Relaxed structures: Cu4TiS4

Hydrostatic pressure was applied to Cu4TiS4. The atoms and the lattice relaxed at each pressure.

Cu4TiS4 (I-42m), at 5 GPa, relaxed in PBEsol (ABINIT):
{"group": "I-42m", "cell": {"a": 5.276, "c": 10.287}, "sites": [["Cu", "4c", 0, 0.5, 0], ["Cu", "4e", 0, 0, 0.2583], ["S", "8i", 0.2477, 0.2477, 0.873], ["Ti", "2a", 0, 0, 0]]}

Cu4TiS4 (I-42m), at 10 GPa, relaxed in PBEsol (ABINIT):
{"group": "I-42m", "cell": {"a": 5.214, "c": 10.142}, "sites": [["Cu", "4c", 0, 0.5, 0], ["Cu", "4e", 0, 0, 0.2585], ["S", "8i", 0.2489, 0.2489, 0.8723], ["Ti", "2a", 0, 0, 0]]}

Cu4TiS4 (I-42m), at 20 GPa, relaxed in PBEsol (ABINIT):
{"group": "I-42m", "cell": {"a": 5.109, "c": 9.928}, "sites": [["Cu", "4c", 0, 0.5, 0], ["Cu", "4e", 0, 0, 0.2579], ["S", "8i", 0.2492, 0.2492, 0.3713], ["Ti", "2a", 0, 0, 0]]}
